Relaxed structures: Cd2Hg4Se3S3

Biaxial strain was applied to Cd2Hg4Se3S3 in the (010) plane. Positive strain is tensile. Indices refer to the conventional cell of the ordered crystal (P1). The atoms and the rest of the lattice relaxed, so that the only stress is the imposed one.

Cd2Hg4Se3S3 (P1), relaxed in HSE06 (VASP):
12
Lattice="-3.7002 0.002 6.4116 -3.6986 0.0012 -6.4126 2.4673 -6.9791 -0.0001" pbc="T T T"
Hg -2.446 -3.444 -5.419
Hg -3.723 -0.055 -3.28
Se -1.238 -4.365 -3.227
S -4.926 -4.367 -1.071
Cd -2.523 -3.524 -1.068
Se -2.471 -0.874 -1.059
S -6.157 -0.867 1.041
Se -1.238 -4.38 1.085
Cd -3.726 -0.059 1.148
S -2.469 -0.871 3.228
Hg -2.439 -3.445 3.274
Hg -1.185 -6.951 5.343

Cd2Hg4Se3S3 (P1), -1% biaxial strain in the (010) plane, relaxed in r2SCAN (VASP):
12
Lattice="-3.6663 0.0034 6.4815 -3.6612 0.001 -6.4804 2.4447 -6.9157 -0.0016" pbc="T T T"
Hg -2.409 -3.425 -5.488
Se -1.244 -4.314 -3.257
Hg -3.667 -0.062 -3.325
S -4.881 -4.324 -1.083
Cd -2.486 -3.492 -1.077
Se -2.466 -0.856 -1.063
Se -1.244 -4.333 1.097
S -6.101 -0.852 1.052
Cd -3.679 -0.061 1.167
Hg -2.406 -3.418 3.318
S -2.458 -0.852 3.259
Hg -1.161 -6.902 5.397

Cd2Hg4Se3S3 (P1), -1% biaxial strain in the (010) plane, relaxed in PBEsol (GPAW):
12
Lattice="-3.6353 0.0007 6.4292 -3.6302 -0.0006 -6.4282 2.4199 -6.8571 -0.0011" pbc="T T T"
Hg -2.386 -3.394 -5.438
Hg -3.639 -0.065 -3.29
Se -1.237 -4.276 -3.222
S -4.841 -4.287 -1.076
Cd -2.473 -3.467 -1.065
Se -2.445 -0.856 -1.048
S -6.048 -0.844 1.046
Se -1.235 -4.306 1.08
Cd -3.652 -0.067 1.155
S -2.443 -0.844 3.225
Hg -2.383 -3.391 3.282
Hg -1.151 -6.843 5.353

Cd2Hg4Se3S3 (P1), -1% biaxial strain in the (010) plane, relaxed in HSE06 (VASP):
12
Lattice="-3.6642 0.0023 6.4716 -3.661 0.0006 -6.4717 2.4426 -6.9086 -0.0009" pbc="T T T"
Hg -2.401 -3.429 -5.469
Se -1.237 -4.311 -3.253
Hg -3.67 -0.065 -3.315
S -4.887 -4.32 -1.081
Cd -2.491 -3.487 -1.08
Se -2.464 -0.849 -1.066
Se -1.24 -4.321 1.093
S -6.109 -0.854 1.051
Cd -3.686 -0.057 1.163
Hg -2.398 -3.42 3.307
S -2.458 -0.852 3.256
Hg -1.16 -6.901 5.389

Cd2Hg4Se3S3 (P1), +1% biaxial strain in the (010) plane, relaxed in r2SCAN (VASP):
12
Lattice="-3.7392 0.0025 6.3427 -3.7363 0.002 -6.3429 2.494 -7.0554 -0.0002" pbc="T T T"
Hg -2.481 -3.461 -5.357
Se -1.239 -4.427 -3.189
Hg -3.776 -0.057 -3.237
S -4.963 -4.413 -1.061
Cd -2.557 -3.563 -1.056
Se -2.482 -0.904 -1.04
S -6.207 -0.879 1.031
Se -1.236 -4.446 1.068
Cd -3.775 -0.056 1.133
Hg -2.477 -3.466 3.229
S -2.493 -0.886 3.19
Hg -1.208 -6.998 5.287

Cd2Hg4Se3S3 (P1), +1% biaxial strain in the (010) plane, relaxed in PBEsol (GPAW):
12
Lattice="-3.7077 0 6.2903 -3.7045 0 -6.2904 2.4688 -6.9956 0" pbc="T T T"
Hg -2.459 -3.435 -5.312
Se -1.234 -4.386 -3.153
Hg -3.745 -0.055 -3.207
S -4.92 -4.38 -1.054
Cd -2.544 -3.532 -1.043
Se -2.462 -0.901 -1.026
S -6.151 -0.874 1.025
Se -1.229 -4.414 1.053
Cd -3.748 -0.058 1.121
Hg -2.456 -3.439 3.2
S -2.474 -0.878 3.154
Hg -1.197 -6.948 5.242

Cd2Hg4Se3S3 (P1), +1% biaxial strain in the (010) plane, relaxed in HSE06 (VASP):
12
Lattice="-3.7369 0.0011 6.3528 -3.7363 0.0019 -6.3544 2.4919 -7.0481 0.0009" pbc="T T T"
Hg -2.487 -3.462 -5.367
Se -1.239 -4.418 -3.199
Hg -3.775 -0.048 -3.243
S -4.966 -4.413 -1.063
Cd -2.557 -3.56 -1.059
Se -2.48 -0.897 -1.049
S -6.208 -0.882 1.033
Se -1.237 -4.435 1.074
Cd -3.77 -0.058 1.134
Hg -2.477 -3.47 3.237
S -2.484 -0.888 3.199
Hg -1.209 -7 5.298

Cd2Hg4Se3S3 (P1), +2% biaxial strain in the (010) plane, relaxed in r2SCAN (VASP):
12
Lattice="-3.7761 0.0025 6.2775 -3.7735 0.002 -6.278 2.5187 -7.1253 -0.0001" pbc="T T T"
Hg -2.518 -3.481 -5.297
Se -1.239 -4.482 -3.157
Hg -3.829 -0.053 -3.198
S -5.003 -4.46 -1.051
Cd -2.591 -3.595 -1.046
Se -2.49 -0.925 -1.03
S -6.259 -0.894 1.02
Se -1.235 -4.5 1.056
Cd -3.822 -0.054 1.117
Hg -2.514 -3.492 3.19
S -2.51 -0.903 3.157
Hg -1.229 -7.049 5.235

Cd2Hg4Se3S3 (P1), +2% biaxial strain in the (010) plane, relaxed in PBEsol (GPAW):
12
Lattice="-3.7444 0.0001 6.226 -3.7412 0 -6.2261 2.4933 -7.0649 0" pbc="T T T"
Hg -2.494 -3.458 -5.253
Hg -3.796 -0.05 -3.169
Se -1.234 -4.439 -3.12
S -4.96 -4.427 -1.043
Cd -2.58 -3.564 -1.032
Se -2.472 -0.921 -1.016
Se -1.228 -4.466 1.04
S -6.203 -0.889 1.015
Cd -3.794 -0.054 1.106
S -2.491 -0.893 3.121
Hg -2.491 -3.464 3.162
Hg -1.218 -7.003 5.19

Cd2Hg4Se3S3 (P1), +2% biaxial strain in the (010) plane, relaxed in HSE06 (VASP):
12
Lattice="-3.7739 0.0008 6.2955 -3.7733 0.0023 -6.2971 2.5166 -7.1179 0.0014" pbc="T T T"
Hg -2.518 -3.487 -5.312
Se -1.241 -4.47 -3.17
Hg -3.823 -0.046 -3.204
S -5.009 -4.458 -1.054
Cd -2.59 -3.594 -1.052
Se -2.494 -0.916 -1.038
S -6.265 -0.895 1.024
Se -1.238 -4.486 1.06
Cd -3.817 -0.053 1.121
Hg -2.507 -3.498 3.197
S -2.505 -0.903 3.17
Hg -1.228 -7.054 5.253

Cd2Hg4Se3S3 (P1), +2% biaxial strain in the (010) plane, other dimensions held, relaxed in r2SCAN (VASP):
12
Lattice="-3.7768 0.0028 6.4111 -3.7728 0.0017 -6.4107 2.5187 -7.1253 -0.0008" pbc="T T T"
Hg -2.501 -3.502 -5.412
Hg -3.811 -0.053 -3.27
Se -1.252 -4.466 -3.219
S -5.013 -4.459 -1.073
Cd -2.586 -3.594 -1.067
Se -2.509 -0.91 -1.051
S -6.27 -0.89 1.045
Se -1.251 -4.485 1.077
Cd -3.814 -0.053 1.144
S -2.519 -0.894 3.22
Hg -2.497 -3.504 3.263
Hg -1.215 -7.078 5.343

Cd2Hg4Se3S3 (P1), +2% biaxial strain in the (010) plane, other dimensions held, relaxed in PBEsol (GPAW):
12
Lattice="-3.7445 0 6.3591 -3.7411 0 -6.3591 2.4933 -7.0649 0" pbc="T T T"
Hg -2.48 -3.474 -5.368
Se -1.247 -4.426 -3.185
Hg -3.78 -0.052 -3.241
S -4.97 -4.423 -1.065
Cd -2.571 -3.566 -1.054
Se -2.489 -0.908 -1.038
S -6.213 -0.883 1.038
Se -1.243 -4.454 1.063
Cd -3.785 -0.057 1.132
Hg -2.477 -3.476 3.233
S -2.5 -0.886 3.186
Hg -1.206 -7.023 5.299

Cd2Hg4Se3S3 (P1), +2% biaxial strain in the (010) plane, other dimensions held, relaxed in HSE06 (VASP):
12
Lattice="-3.7744 0.0018 6.4119 -3.7728 0.0013 -6.4129 2.5166 -7.1179 0.0001" pbc="T T T"
Hg -2.509 -3.501 -5.413
Hg -3.811 -0.045 -3.268
Se -1.251 -4.46 -3.227
S -5.016 -4.456 -1.072
Cd -2.583 -3.596 -1.069
Se -2.506 -0.907 -1.059
S -6.271 -0.891 1.044
Se -1.25 -4.476 1.081
Cd -3.808 -0.055 1.142
S -2.511 -0.896 3.227
Hg -2.497 -3.507 3.262
Hg -1.221 -7.072 5.347
